Relaxed structures: RbLiGeF6

In RbLiGeF6, every Li atom was replaced by Na, K or Cu. Each began in the structure of RbLiGeF6, and the atoms and the lattice relaxed within its symmetry.

RbLiGeF6 (P312), relaxed in PBEsol+D3(BJ) (Quantum ESPRESSO):
{"group": "P312", "cell": {"a": 5.131, "c": 5.95}, "sites": [["F", "6l", 0.3918, 0.0302, 0.3249], ["Ge", "1f", "2/3", "1/3", 0.5], ["Li", "1d", "1/3", "2/3", 0.5], ["Rb", "1a", 0, 0, 0]]}

RbLiGeF6 (P312), relaxed in BEEF-vdW (VASP):
{"group": "P312", "cell": {"a": 5.276, "c": 6.155}, "sites": [["F", "6l", 0.3964, 0.0328, 0.3282], ["Ge", "1f", "2/3", "1/3", 0.5], ["Li", "1d", "1/3", "2/3", 0.5], ["Rb", "1a", 0, 0, 0]]}

RbLiGeF6 (P312), relaxed in PBE0 (VASP):
{"group": "P312", "cell": {"a": 5.187, "c": 6.082}, "sites": [["F", "6l", 0.3953, 0.0351, 0.33], ["Ge", "1f", "2/3", "1/3", 0.5], ["Li", "1d", "1/3", "2/3", 0.5], ["Rb", "1a", 0, 0, 0]]}

RbLiGeF6 (P312), relaxed in LDA (SIESTA):
{"group": "P312", "cell": {"a": 5.007, "c": 5.85}, "sites": [["F", "6l", 0.3867, 0.0221, 0.322], ["Ge", "1f", "2/3", "1/3", 0.5], ["Li", "1d", "1/3", "2/3", 0.5], ["Rb", "1a", 0, 0, 0]]}

RbNaGeF6 (P312), relaxed in PBEsol+D3(BJ) (Quantum ESPRESSO):
{"group": "P312", "cell": {"a": 5.609, "c": 5.577}, "sites": [["F", "6l", 0.4072, 0.0621, 0.3134], ["Ge", "1f", "2/3", "1/3", 0.5], ["Na", "1d", "1/3", "2/3", 0.5], ["Rb", "1a", 0, 0, 0]]}

RbNaGeF6 (P312), relaxed in r2SCAN (VASP):
{"group": "P312", "cell": {"a": 5.579, "c": 5.726}, "sites": [["F", "6l", 0.4067, 0.0609, 0.3187], ["Ge", "1f", "2/3", "1/3", 0.5], ["Na", "1d", "1/3", "2/3", 0.5], ["Rb", "1a", 0, 0, 0]]}

RbNaGeF6 (P312), relaxed in PBE0 (VASP):
{"group": "P312", "cell": {"a": 5.65, "c": 5.77}, "sites": [["F", "6l", 0.4101, 0.0652, 0.3207], ["Ge", "1f", "2/3", "1/3", 0.5], ["Na", "1d", "1/3", "2/3", 0.5], ["Rb", "1a", 0, 0, 0]]}

RbNaGeF6 (P312), relaxed in HSE06 (VASP):
{"group": "P312", "cell": {"a": 5.649, "c": 5.771}, "sites": [["F", "6l", 0.4101, 0.0652, 0.3207], ["Ge", "1f", "2/3", "1/3", 0.5], ["Na", "1d", "1/3", "2/3", 0.5], ["Rb", "1a", 0, 0, 0]]}

RbKGeF6 (P312), unstable to distortion according to a learned potential, relaxed in PBEsol+D3(BJ) (Quantum ESPRESSO):
{"group": "P312", "cell": {"a": 6.076, "c": 5.149}, "sites": [["F", "6l", 0.4203, 0.0883, 0.2983], ["Ge", "1f", "2/3", "1/3", 0.5], ["K", "1d", "1/3", "2/3", 0.5], ["Rb", "1a", 0, 0, 0]]}

RbKGeF6 (P312), unstable to distortion according to a learned potential, relaxed in r2SCAN (VASP):
{"group": "P312", "cell": {"a": 6.129, "c": 5.229}, "sites": [["F", "6l", 0.4229, 0.091, 0.3018], ["Ge", "1f", "2/3", "1/3", 0.5], ["K", "1d", "1/3", "2/3", 0.5], ["Rb", "1a", 0, 0, 0]]}

RbKGeF6 (P312), unstable to distortion according to a learned potential, relaxed in PBE0 (VASP):
{"group": "P312", "cell": {"a": 6.158, "c": 5.411}, "sites": [["F", "6l", 0.4245, 0.093, 0.3087], ["Ge", "1f", "2/3", "1/3", 0.5], ["K", "1d", "1/3", "2/3", 0.5], ["Rb", "1a", 0, 0, 0]]}

RbKGeF6 (P312), unstable to distortion according to a learned potential, relaxed in HSE06 (VASP):
{"group": "P312", "cell": {"a": 6.158, "c": 5.405}, "sites": [["F", "6l", 0.4245, 0.0931, 0.3085], ["Ge", "1f", "2/3", "1/3", 0.5], ["K", "1d", "1/3", "2/3", 0.5], ["Rb", "1a", 0, 0, 0]]}

RbCuGeF6 (P312), unstable to distortion according to a learned potential, relaxed in PBEsol+D3(BJ) (Quantum ESPRESSO):
{"group": "P312", "cell": {"a": 5.47, "c": 5.682}, "sites": [["Cu", "1d", "1/3", "2/3", 0.5], ["F", "6l", 0.4023, 0.053, 0.3165], ["Ge", "1f", "2/3", "1/3", 0.5], ["Rb", "1a", 0, 0, 0]]}

RbCuGeF6 (P312), unstable to distortion according to a learned potential, relaxed in BEEF-vdW (VASP):
{"group": "P312", "cell": {"a": 5.713, "c": 5.815}, "sites": [["Cu", "1d", "1/3", "2/3", 0.5], ["F", "6l", 0.409, 0.0611, 0.3183], ["Ge", "1f", "2/3", "1/3", 0.5], ["Rb", "1a", 0, 0, 0]]}

RbCuGeF6 (P312), unstable to distortion according to a learned potential, relaxed in r2SCAN (VASP):
{"group": "P312", "cell": {"a": 5.505, "c": 5.786}, "sites": [["Cu", "1d", "1/3", "2/3", 0.5], ["F", "6l", 0.4037, 0.0563, 0.3205], ["Ge", "1f", "2/3", "1/3", 0.5], ["Rb", "1a", 0, 0, 0]]}

RbCuGeF6 (P312), unstable to distortion according to a learned potential, relaxed in PBE0 (VASP):
{"group": "P312", "cell": {"a": 5.58, "c": 5.811}, "sites": [["Cu", "1d", "1/3", "2/3", 0.5], ["F", "6l", 0.4078, 0.0612, 0.3219], ["Ge", "1f", "2/3", "1/3", 0.5], ["Rb", "1a", 0, 0, 0]]}

RbCuGeF6 (P312), unstable to distortion according to a learned potential, relaxed in HSE06 (VASP):
{"group": "P312", "cell": {"a": 5.586, "c": 5.819}, "sites": [["Cu", "1d", "1/3", "2/3", 0.5], ["F", "6l", 0.408, 0.0616, 0.3222], ["Ge", "1f", "2/3", "1/3", 0.5], ["Rb", "1a", 0, 0, 0]]}

RbCuGeF6 (P312), unstable to distortion according to a learned potential, relaxed in LDA (SIESTA):
{"group": "P312", "cell": {"a": 5.376, "c": 5.492}, "sites": [["Cu", "1d", "1/3", "2/3", 0.5], ["F", "6l", 0.3991, 0.0471, 0.3105], ["Ge", "1f", "2/3", "1/3", 0.5], ["Rb", "1a", 0, 0, 0]]}
